Relaxed structures from a DFT study of interstitial Cl in ZrO2 (Pca21)

They can include metastable forms and reference structures, such as a clean host or a free molecule. Learned potentials proposed many of the starting structures, and made any amorphous part.

A periodic cell (ClO64Zr32, charge +1), relaxed in DD-RSH-CAM:
97
Lattice="10.5722 0 0 5.2861 -10.1442 0 5.2861 0 -10.1948" pbc="T T T"
Zr 16.109 -3.824 -10.193
Zr 13.299 -1.272 -10.151
Zr 10.586 -9.254 -10.092
Zr 18.581 -6.227 -10.104
Zr 13.56 -5.935 -10.096
O 14.641 -9.959 -8.961
O 12.045 -5.213 -8.908
O 17.313 -5.208 -8.888
O 9.374 -4.893 -8.9
O 14.725 -4.826 -8.886
O 6.673 -0.253 -8.947
O 11.98 -0.165 -8.933
O 19.85 -10.053 -8.847
O 16.592 -7.928 -8.421
O 6.043 -2.873 -8.364
O 11.309 -2.839 -8.449
O 8.665 -2.202 -8.42
O 13.929 -2.237 -8.351
O 13.95 -7.193 -8.314
O 11.237 -8.082 -8.195
O 8.563 -7.212 -8.186
Zr 13.044 -8.929 -7.657
Zr 10.4 -1.19 -7.666
Zr 18.318 -8.977 -7.604
Zr 10.393 -6.325 -7.615
Zr 15.726 -6.279 -7.602
Zr 7.812 -3.874 -7.609
Zr 13.028 -3.865 -7.581
Zr 5.137 -1.242 -7.594
O 9.142 -10.007 -6.354
O 14.416 -9.984 -6.38
O 6.512 -5.244 -6.361
O 11.75 -5.249 -6.363
O 14.421 -4.911 -6.373
O 6.515 -0.2 -6.363
O 11.764 -0.177 -6.402
O 9.137 -4.929 -6.339
O 4.574 -2.247 -5.852
O 9.858 -2.24 -5.875
O 7.229 -7.987 -5.826
O 12.539 -7.965 -5.832
O 9.894 -7.288 -5.781
O 15.188 -7.278 -5.849
O 7.224 -2.858 -5.843
O 12.475 -2.885 -5.836
Zr 10.802 -8.971 -5.105
Zr 16.022 -8.976 -5.107
Zr 8.134 -6.321 -5.097
Zr 13.39 -6.276 -5.12
Zr 5.486 -3.894 -5.122
Zr 10.719 -3.911 -5.073
Zr 8.12 -1.186 -5.099
Zr 13.406 -1.244 -5.125
O 9.417 -10.029 -3.861
O 6.768 -5.251 -3.852
O 14.688 -4.887 -3.853
O 12.034 -0.24 -3.899
O 14.711 -10.002 -3.791
O 12.058 -5.257 -3.819
O 9.395 -4.963 -3.804
O 6.788 -0.17 -3.813
O 6.133 -7.941 -3.4
O 13.998 -7.302 -3.413
O 11.354 -7.955 -3.274
O 8.714 -7.35 -3.287
O 6.05 -2.89 -3.314
O 11.317 -2.91 -3.267
O 8.693 -2.26 -3.325
O 3.389 -2.235 -3.314
Zr 7.851 -9.105 -2.759
Zr 5.216 -6.229 -2.717
Zr 7.792 -3.896 -2.58
Zr 13.103 -3.924 -2.552
Zr 13.129 -8.938 -2.535
Zr 10.466 -6.291 -2.536
Zr 10.417 -1.25 -2.536
Zr 5.171 -1.222 -2.544
O 9.153 -10.029 -1.345
O 4.765 -7.751 -1.333
O 6.551 -5.309 -1.29
O 11.825 -5.24 -1.26
O 3.898 -5.075 -1.292
O 9.236 -4.789 -1.278
O 1.216 -0.211 -1.338
O 6.473 -0.176 -1.266
O 14.347 -10.114 -1.225
O 7.223 -2.929 -0.77
O 4.58 -2.278 -0.783
O 12.574 -7.94 -0.744
O 9.928 -7.195 -0.705
O 1.981 -2.89 -0.749
O 9.895 -2.185 -0.681
Cl 7.397 -8.08 -0.488
Zr 10.764 -8.947 -0.005
O 4.561 -7.321 -0.008
Zr 5.446 -3.948 -0.005
Zr 2.843 -1.201 -0.023

A periodic cell (ClO64Zr32, net moment 1 μB), relaxed in DD-RSH-CAM:
97
Lattice="10.5722 0 0 5.2861 -10.1442 0 5.2861 0 -10.1948" pbc="T T T"
Zr 10.504 -9.083 -10.103
Zr 18.664 -6.244 -10.079
Zr 13.55 -5.935 -10.106
Zr 13.289 -1.283 -10.142
O 9.977 -7.099 -9.909
O 14.624 -9.947 -8.964
O 6.65 -0.224 -8.96
O 19.82 -9.998 -8.858
O 12.049 -5.191 -8.928
O 17.32 -5.22 -8.908
O 9.345 -4.811 -8.877
O 14.723 -4.819 -8.9
O 11.957 -0.181 -8.932
O 11.314 -2.831 -8.455
O 16.56 -7.957 -8.399
O 6.046 -2.866 -8.375
O 8.64 -2.171 -8.411
O 13.93 -7.187 -8.321
O 13.934 -2.217 -8.346
O 11.237 -8.121 -8.107
O 8.473 -7.169 -8.058
Zr 13.047 -8.944 -7.654
Zr 10.361 -6.34 -7.674
Zr 10.386 -1.194 -7.676
Zr 18.296 -8.994 -7.593
Zr 15.727 -6.281 -7.62
Zr 7.809 -3.874 -7.613
Zr 13.025 -3.862 -7.589
Zr 5.144 -1.207 -7.627
O 9.149 -10.013 -6.361
O 14.419 -9.994 -6.371
O 11.745 -5.255 -6.402
O 6.505 -5.247 -6.374
O 14.428 -4.905 -6.387
O 6.524 -0.218 -6.358
O 11.762 -0.19 -6.406
O 9.139 -4.933 -6.338
O 15.196 -7.287 -5.877
O 4.594 -2.251 -5.869
O 9.865 -2.251 -5.886
O 7.238 -8.022 -5.8
O 12.56 -7.982 -5.818
O 9.916 -7.289 -5.764
O 7.237 -2.871 -5.826
O 12.484 -2.896 -5.839
Zr 13.391 -6.269 -5.153
Zr 10.83 -8.968 -5.093
Zr 16.024 -8.984 -5.11
Zr 8.142 -6.335 -5.109
Zr 5.489 -3.902 -5.117
Zr 10.718 -3.929 -5.09
Zr 13.43 -1.257 -5.132
Zr 8.122 -1.194 -5.08
O 9.436 -10.034 -3.863
O 6.77 -5.266 -3.858
O 14.7 -4.907 -3.851
O 12.053 -0.256 -3.91
O 14.739 -10.008 -3.774
O 12.058 -5.258 -3.848
O 9.396 -4.97 -3.812
O 6.818 -0.163 -3.798
O 13.977 -7.29 -3.477
O 6.169 -7.931 -3.443
O 8.732 -7.357 -3.289
O 6.052 -2.888 -3.312
O 11.321 -2.919 -3.27
O 8.699 -2.274 -3.325
O 3.402 -2.249 -3.327
O 11.376 -7.96 -3.236
Zr 7.847 -9.112 -2.771
Zr 5.19 -6.283 -2.677
Zr 7.789 -3.915 -2.598
Zr 13.101 -3.933 -2.567
Zr 13.193 -8.904 -2.49
Zr 10.471 -6.296 -2.545
Zr 10.427 -1.259 -2.506
Zr 5.18 -1.216 -2.536
O 15.189 -7.923 -1.535
O 9.139 -10.029 -1.346
O 6.558 -5.308 -1.304
O 11.844 -5.251 -1.284
O 3.906 -5.052 -1.291
O 9.24 -4.803 -1.29
O 1.197 -0.18 -1.347
O 6.462 -0.167 -1.26
O 9.035 -0.038 -1.22
O 1.979 -2.871 -0.773
O 7.216 -2.934 -0.779
O 4.58 -2.266 -0.775
O 12.599 -7.956 -0.668
O 9.936 -7.197 -0.699
O 9.889 -2.225 -0.677
Cl 7.379 -8.059 -0.516
Zr 10.757 -8.952 -0.002
Zr 5.437 -3.95 -0.018
Zr 10.846 -3.847 -0.011
Zr 2.803 -1.171 -0.02

A periodic cell (ClO64Zr32, charge -1), relaxed in DD-RSH-CAM:
97
Lattice="10.5722 0 0 5.2861 -10.1442 0 5.2861 0 -10.1948" pbc="T T T"
Zr 13.293 -1.282 -10.154
Zr 10.439 -8.918 -10.108
Zr 18.788 -6.291 -10.072
Zr 13.547 -5.921 -10.114
O 10.161 -6.874 -9.703
O 14.613 -9.944 -8.964
O 6.647 -0.225 -8.971
O 19.815 -9.956 -8.882
O 17.355 -5.248 -8.948
O 12.097 -5.125 -8.931
O 14.751 -4.82 -8.912
O 9.332 -4.736 -8.853
O 11.953 -0.189 -8.932
O 16.523 -7.993 -8.364
O 6.055 -2.872 -8.391
O 11.325 -2.811 -8.449
O 13.948 -2.193 -8.357
O 8.625 -2.149 -8.4
O 13.91 -7.179 -8.327
O 11.225 -8.187 -8.051
O 8.442 -7.198 -8.068
Zr 13.045 -8.958 -7.655
Zr 10.359 -6.355 -7.682
Zr 5.159 -1.184 -7.663
Zr 10.379 -1.197 -7.678
Zr 18.28 -9.009 -7.588
Zr 15.737 -6.286 -7.644
Zr 7.805 -3.882 -7.626
Zr 13.048 -3.837 -7.593
O 9.155 -10.026 -6.374
O 14.418 -9.999 -6.359
O 6.504 -5.252 -6.395
O 11.759 -5.25 -6.422
O 14.443 -4.898 -6.401
O 6.534 -0.239 -6.358
O 11.754 -0.198 -6.403
O 9.137 -4.957 -6.339
O 15.203 -7.289 -5.9
O 4.603 -2.261 -5.888
O 9.867 -2.267 -5.892
O 7.235 -8.037 -5.778
O 12.558 -7.987 -5.824
O 7.244 -2.888 -5.813
O 12.492 -2.898 -5.836
O 9.908 -7.314 -5.745
Zr 13.391 -6.263 -5.194
Zr 10.848 -8.98 -5.09
Zr 16.01 -8.988 -5.109
Zr 8.142 -6.345 -5.101
Zr 5.493 -3.914 -5.119
Zr 10.719 -3.938 -5.1
Zr 13.446 -1.262 -5.136
Zr 8.122 -1.205 -5.064
O 9.441 -10.037 -3.865
O 6.766 -5.278 -3.87
O 12.059 -5.265 -3.875
O 14.693 -4.926 -3.854
O 12.062 -0.269 -3.917
O 14.749 -10.025 -3.77
O 9.4 -4.979 -3.818
O 6.816 -0.179 -3.8
O 13.974 -7.31 -3.562
O 6.149 -7.957 -3.41
O 8.722 -7.36 -3.277
O 6.048 -2.896 -3.313
O 11.325 -2.926 -3.28
O 3.413 -2.256 -3.337
O 8.699 -2.288 -3.321
O 11.388 -7.962 -3.216
Zr 7.837 -9.123 -2.77
Zr 5.12 -6.353 -2.653
Zr 7.778 -3.934 -2.607
Zr 13.099 -3.943 -2.585
Zr 10.473 -6.303 -2.545
Zr 10.431 -1.262 -2.487
Zr 5.19 -1.219 -2.529
Zr 13.231 -8.869 -2.447
O 14.924 -7.871 -1.501
O 1.179 -0.143 -1.357
O 9.129 -10.035 -1.347
O 6.568 -5.317 -1.311
O 11.851 -5.25 -1.321
O 3.923 -5.034 -1.29
O 9.246 -4.804 -1.3
O 6.46 -0.162 -1.258
O 9.033 -0.057 -1.223
O 1.979 -2.856 -0.799
O 7.214 -2.929 -0.792
O 4.591 -2.265 -0.764
O 9.924 -7.198 -0.695
O 9.892 -2.243 -0.678
O 12.554 -7.962 -0.593
Cl 7.365 -8.052 -0.526
Zr 10.751 -8.951 0
Zr 5.445 -3.963 -0.016
Zr 10.87 -3.871 -0.03
Zr 2.789 -1.166 -0.014

A periodic cell (ClO64Zr32, charge -2, net moment 1 μB), relaxed in DD-RSH-CAM:
97
Lattice="10.5722 0 0 5.2861 -10.1442 0 5.2861 0 -10.1948" pbc="T T T"
Zr 13.31 -1.279 -10.169
Zr 18.87 -6.419 -10.056
Zr 13.533 -5.952 -10.122
Zr 10.326 -8.792 -10.006
O 10.271 -6.731 -9.661
O 14.606 -9.948 -8.962
O 17.349 -5.278 -8.96
O 6.654 -0.233 -8.954
O 11.952 -0.185 -8.963
O 12.129 -5.09 -8.925
O 14.758 -4.848 -8.922
O 19.812 -10.029 -8.829
O 9.332 -4.705 -8.832
O 16.561 -7.98 -8.407
O 6.052 -2.891 -8.395
O 11.324 -2.804 -8.438
O 13.958 -2.22 -8.374
O 8.617 -2.145 -8.381
O 13.907 -7.199 -8.337
O 11.183 -8.186 -8.011
O 8.481 -7.155 -7.974
Zr 13.032 -8.975 -7.666
Zr 15.756 -6.287 -7.672
Zr 7.797 -3.901 -7.652
Zr 5.176 -1.198 -7.667
Zr 10.375 -1.198 -7.686
Zr 18.297 -9.011 -7.61
Zr 10.37 -6.306 -7.636
Zr 13.066 -3.829 -7.593
O 9.169 -10.016 -6.356
O 14.418 -9.988 -6.362
O 6.514 -5.259 -6.402
O 11.775 -5.238 -6.408
O 14.455 -4.9 -6.408
O 6.544 -0.249 -6.359
O 11.762 -0.183 -6.433
O 9.153 -4.924 -6.318
O 15.218 -7.288 -5.917
O 4.605 -2.268 -5.888
O 9.883 -2.246 -5.875
O 7.235 -8.038 -5.766
O 12.562 -7.986 -5.839
O 7.245 -2.891 -5.816
O 12.498 -2.888 -5.834
O 9.927 -7.287 -5.702
Zr 13.402 -6.268 -5.202
Zr 10.846 -8.984 -5.104
Zr 16.01 -8.986 -5.11
Zr 8.15 -6.348 -5.109
Zr 5.505 -3.921 -5.128
Zr 10.729 -3.924 -5.083
Zr 13.455 -1.257 -5.136
Zr 8.13 -1.209 -5.067
O 12.068 -0.25 -3.954
O 9.446 -10.047 -3.857
O 6.771 -5.282 -3.875
O 12.078 -5.26 -3.881
O 14.698 -4.935 -3.864
O 14.756 -10.041 -3.774
O 9.412 -4.983 -3.804
O 6.818 -0.178 -3.809
O 13.986 -7.338 -3.588
O 6.108 -7.983 -3.362
O 11.368 -7.964 -3.273
O 8.693 -7.363 -3.274
O 6.043 -2.907 -3.319
O 11.326 -2.914 -3.276
O 3.407 -2.259 -3.332
O 8.692 -2.296 -3.323
Zr 7.834 -9.139 -2.764
Zr 5.105 -6.336 -2.646
Zr 13.099 -3.953 -2.563
Zr 7.781 -3.939 -2.6
Zr 13.192 -8.856 -2.454
Zr 10.464 -6.32 -2.54
Zr 10.439 -1.254 -2.476
Zr 5.191 -1.237 -2.528
O 14.801 -7.733 -1.416
O 11.806 -5.231 -1.359
O 1.289 -0.263 -1.407
O 9.165 -10.014 -1.338
O 6.569 -5.324 -1.315
O 3.934 -5.013 -1.296
O 9.225 -4.81 -1.293
O 6.473 -0.197 -1.274
O 9.046 -0.004 -1.211
O 1.993 -2.891 -0.768
O 7.208 -2.927 -0.797
O 4.589 -2.265 -0.762
O 12.407 -7.937 -0.742
O 9.859 -7.215 -0.712
O 9.889 -2.246 -0.692
Cl 7.286 -8.08 -0.531
Zr 10.74 -8.969 -0.033
Zr 5.439 -3.983 -0.009
Zr 10.872 -3.899 -0.037
Zr 2.78 -1.163 -0.024

A periodic cell (ClO64Zr32, charge -3, net moment 2 μB), relaxed in DD-RSH-CAM:
97
Lattice="10.5722 0 0 5.2861 -10.1442 0 5.2861 0 -10.1948" pbc="T T T"
Zr 10.753 -8.947 -10.181
Zr 16.059 -3.878 -10.19
Zr 8.114 -1.171 -10.134
Cl 13.769 -8.261 -9.342
O 9.757 -0.314 -9.17
O 11.998 -5.231 -9.02
O 17.307 -5.217 -8.969
O 9.362 -4.883 -8.955
O 20.01 -9.973 -8.946
O 14.634 -5.041 -8.926
O 12.182 -0.07 -8.947
O 6.718 -0.233 -8.823
O 11.205 -7.88 -8.454
O 11.328 -2.874 -8.451
O 16.454 -7.933 -8.351
O 8.591 -7.234 -8.399
O 5.977 -2.9 -8.365
O 8.625 -2.286 -8.378
O 13.954 -2.258 -8.421
Zr 18.382 -8.929 -7.657
Zr 10.401 -6.201 -7.702
Zr 13.066 -3.975 -7.691
Zr 7.739 -3.913 -7.656
Zr 10.465 -1.275 -7.61
Zr 5.136 -1.195 -7.649
Zr 15.592 -6.293 -7.517
Zr 12.741 -8.823 -7.224
O 13.583 -6.895 -7.155
O 9.106 -9.999 -6.419
O 14.401 -9.996 -6.431
O 6.456 -5.267 -6.41
O 11.721 -5.173 -6.421
O 9.102 -4.913 -6.408
O 11.787 -0.194 -6.406
O 14.477 -4.735 -6.309
O 6.45 -0.276 -6.228
O 7.245 -7.974 -5.894
O 9.905 -7.247 -5.92
O 12.458 -2.839 -5.925
O 7.22 -2.907 -5.828
O 4.578 -2.197 -5.844
O 9.824 -2.24 -5.828
O 15.34 -7.204 -5.588
O 12.578 -8.144 -5.246
Zr 8.098 -6.288 -5.155
Zr 16.027 -9.021 -5.137
Zr 13.485 -6.297 -5.108
Zr 5.449 -3.893 -5.083
Zr 10.751 -3.886 -5.093
Zr 8.077 -1.195 -5.092
Zr 13.402 -1.234 -5.144
Zr 10.671 -8.912 -5.001
O 9.351 -10.07 -3.857
O 14.66 -10.002 -3.855
O 6.777 -5.285 -3.864
O 12.069 -5.226 -3.88
O 9.367 -4.91 -3.868
O 14.731 -4.972 -3.796
O 6.715 -0.229 -3.754
O 12.014 -0.225 -3.847
O 8.721 -7.413 -3.524
O 5.999 -8.027 -3.424
O 3.383 -2.29 -3.385
O 6.033 -2.866 -3.325
O 11.307 -2.871 -3.3
O 8.689 -2.204 -3.293
O 13.978 -7.266 -3.157
O 11.23 -7.979 -3.135
Zr 7.747 -8.965 -2.627
Zr 13.021 -8.945 -2.587
Zr 10.387 -6.234 -2.571
Zr 7.766 -3.889 -2.604
Zr 13.103 -3.922 -2.553
Zr 5.123 -1.198 -2.559
Zr 5.212 -6.405 -2.501
Zr 10.417 -1.198 -2.535
O 9.104 -9.974 -1.347
O 14.41 -9.947 -1.31
O 11.806 -5.23 -1.315
O 6.436 -5.08 -1.349
O 3.842 -4.932 -1.278
O 9.254 -4.613 -1.263
O 6.471 -0.181 -1.266
O 1.227 -0.102 -1.252
O 6.964 -7.646 -1.213
O 9.872 -7.162 -0.891
O 4.507 -2.277 -0.874
O 1.933 -2.846 -0.754
O 7.214 -2.805 -0.777
O 12.49 -7.947 -0.711
O 4.536 -7.286 -0.688
O 9.928 -2.109 -0.707
Zr 8.072 -6.101 -0.315
Zr 10.766 -8.959 -0.015
Zr 13.355 -6.245 -0.032
Zr 5.424 -3.845 -0.033
Zr 8.119 -1.175 -0.014

A periodic cell (ClO64Zr32, charge -3), relaxed in DD-RSH-CAM:
97
Lattice="10.5722 0 0 5.2861 -10.1442 0 5.2861 0 -10.1948" pbc="T T T"
Zr 18.796 -6.199 -10.18
Zr 8.101 -1.224 -10.193
O 14.655 -9.952 -8.95
O 19.96 -9.987 -8.986
O 17.253 -5.248 -8.977
O 12.071 -5.118 -9.023
O 14.653 -4.955 -8.962
O 9.197 -4.552 -8.872
O 12.021 -0.218 -8.922
O 6.701 -0.127 -8.905
O 11.508 -7.731 -8.814
O 8.624 -7.197 -8.519
O 13.996 -2.298 -8.534
O 16.569 -7.98 -8.354
O 13.952 -7.304 -8.37
O 5.993 -2.853 -8.421
O 11.291 -2.835 -8.427
O 8.565 -2.095 -8.36
Zr 10.395 -6.132 -8.026
Zr 18.297 -8.995 -7.666
Zr 15.722 -6.256 -7.709
Zr 13.068 -3.871 -7.712
Zr 10.38 -1.213 -7.668
Zr 13.038 -8.972 -7.648
Zr 7.706 -3.879 -7.646
Zr 5.101 -1.181 -7.598
Cl 9.979 -8.274 -6.777
O 14.024 -0.336 -6.618
O 11.807 -5.261 -6.502
O 14.344 -9.983 -6.385
O 6.48 -5.227 -6.435
O 9.157 -5.061 -6.382
O 14.44 -4.888 -6.447
O 11.6 -0.093 -6.405
O 6.475 -0.24 -6.276
O 15.187 -7.25 -5.902
O 12.469 -2.898 -5.925
O 9.84 -2.276 -5.89
O 7.324 -7.941 -5.823
O 12.567 -7.933 -5.848
O 7.24 -2.888 -5.825
O 4.588 -2.3 -5.85
Zr 13.4 -6.201 -5.205
Zr 10.727 -3.998 -5.187
Zr 15.994 -8.931 -5.125
Zr 5.491 -3.91 -5.135
Zr 13.324 -1.315 -5.068
Zr 8.098 -1.189 -5.087
Zr 8.195 -6.303 -4.991
Zr 11.041 -8.831 -4.678
O 10.191 -6.912 -4.631
O 9.479 -9.978 -3.898
O 14.781 -10.02 -3.852
O 6.775 -5.246 -3.888
O 12.081 -5.186 -3.912
O 14.699 -4.924 -3.901
O 12.072 -0.181 -3.861
O 9.334 -4.738 -3.777
O 6.917 -0.096 -3.708
O 13.926 -7.286 -3.476
O 6.021 -7.942 -3.399
O 11.36 -2.833 -3.429
O 6.035 -2.852 -3.329
O 3.418 -2.236 -3.288
O 8.654 -2.2 -3.307
O 8.479 -7.209 -3.043
O 11.409 -8.031 -2.831
Zr 5.136 -6.29 -2.658
Zr 7.767 -9.007 -2.579
Zr 10.336 -6.277 -2.601
Zr 7.784 -3.895 -2.554
Zr 13.038 -3.895 -2.571
Zr 10.419 -1.259 -2.595
Zr 5.168 -1.216 -2.506
Zr 13.272 -8.796 -2.289
O 6.477 -5.331 -1.372
O 11.724 -5.197 -1.383
O 3.881 -4.899 -1.379
O 9.13 -10.002 -1.317
O 9.073 -4.983 -1.271
O 1.201 -0.221 -1.299
O 9.151 0 -1.28
O 14.956 -7.591 -1.174
O 6.5 -0.202 -1.223
O 7.181 -8.011 -0.88
O 9.83 -2.333 -0.858
O 1.91 -2.869 -0.785
O 7.166 -2.895 -0.807
O 4.53 -2.217 -0.765
O 9.833 -7.3 -0.675
O 12.551 -7.982 -0.543
Zr 5.472 -8.987 -0.059
Zr 5.42 -4.003 -0.059
Zr 10.762 -8.959 -0.01
Zr 8.03 -6.388 -0.008
Zr 10.701 -3.947 -0.025
Zr 8.075 -1.257 -0.013

A periodic cell (ClO64Zr32, charge +2, atomic moments summing to 0.9 μB), relaxed in r2SCAN:
97
Lattice="10.5722 0 0 5.2861 -10.1442 0 5.2861 0 -10.1948" pbc="T T T"
Zr 16.069 -8.932 -10.183
Zr 16.121 -3.809 -10.176
Zr 8.11 -1.16 -10.182
Zr 13.365 -1.205 -10.176
Zr 10.547 -9.056 -10.127
Zr 18.667 -6.249 -10.132
Zr 13.545 -5.896 -10.061
Zr 10.756 -3.853 -10.104
O 19.86 -9.981 -8.877
O 14.614 -9.92 -8.943
O 17.307 -5.252 -8.872
O 9.378 -4.886 -8.859
O 6.65 -0.218 -8.92
O 11.972 -0.183 -8.942
O 12.039 -5.211 -8.828
O 14.709 -4.761 -8.831
O 8.644 -2.201 -8.375
O 16.559 -7.989 -8.316
O 8.62 -7.258 -8.312
O 13.927 -7.134 -8.259
O 6.036 -2.884 -8.313
O 11.304 -2.883 -8.309
O 13.91 -2.169 -8.303
O 11.204 -8.02 -8.237
Zr 13.034 -8.908 -7.679
Zr 10.386 -1.193 -7.703
Zr 18.345 -8.973 -7.635
Zr 10.42 -6.263 -7.59
Zr 15.726 -6.276 -7.588
Zr 7.796 -3.903 -7.601
Zr 5.143 -1.201 -7.621
Zr 13.077 -3.851 -7.523
O 9.178 -9.957 -6.357
O 14.42 -9.993 -6.434
O 11.84 -0.285 -6.436
O 6.541 -0.203 -6.368
O 6.535 -5.293 -6.306
O 11.796 -5.272 -6.305
O 9.157 -4.895 -6.313
O 14.466 -4.907 -6.301
O 7.22 -8.007 -5.797
O 12.539 -7.97 -5.778
O 9.86 -7.258 -5.759
O 15.129 -7.324 -5.846
O 7.237 -2.9 -5.771
O 4.593 -2.218 -5.796
O 9.883 -2.188 -5.812
O 12.528 -2.926 -5.713
Zr 15.971 -9.11 -5.318
Zr 10.784 -8.96 -5.131
Zr 8.096 -6.285 -5.064
Zr 13.394 -6.266 -5.056
Zr 5.477 -3.918 -5.075
Zr 10.716 -3.904 -5.059
Zr 8.103 -1.192 -5.105
Zr 13.421 -1.213 -5.117
O 9.439 -10.013 -3.861
O 11.994 -0.101 -3.895
O 14.682 -9.909 -3.841
O 16.328 -7.603 -3.791
O 11.997 -5.261 -3.779
O 9.352 -4.929 -3.769
O 14.617 -4.818 -3.774
O 6.745 -0.193 -3.818
O 6.724 -5.25 -3.75
O 11.283 -7.962 -3.238
O 8.598 -7.33 -3.213
O 13.947 -7.205 -3.164
O 6.013 -2.915 -3.229
O 11.28 -2.866 -3.229
O 8.656 -2.166 -3.247
O 3.341 -2.115 -3.202
Zr 7.979 -9.167 -2.658
Zr 13.056 -8.949 -2.559
Zr 13.046 -3.858 -2.551
O 6.087 -7.983 -2.537
Zr 10.457 -6.254 -2.497
Zr 7.805 -3.871 -2.545
Zr 5.209 -1.213 -2.527
Zr 10.428 -1.156 -2.544
Zr 5.078 -6.054 -2.391
O 9.254 -9.981 -1.301
O 14.437 -9.94 -1.272
O 1.274 -0.193 -1.299
O 6.557 -0.181 -1.271
O 6.591 -5.246 -1.18
O 11.856 -5.24 -1.243
O 3.896 -4.82 -1.207
O 9.268 -4.736 -1.244
O 12.548 -7.957 -0.687
O 1.986 -2.865 -0.696
O 7.26 -2.899 -0.684
O 4.64 -2.158 -0.654
O 9.92 -2.104 -0.655
O 4.625 -7.218 -0.578
O 9.945 -7.138 -0.629
Cl 7.501 -8.109 -0.36
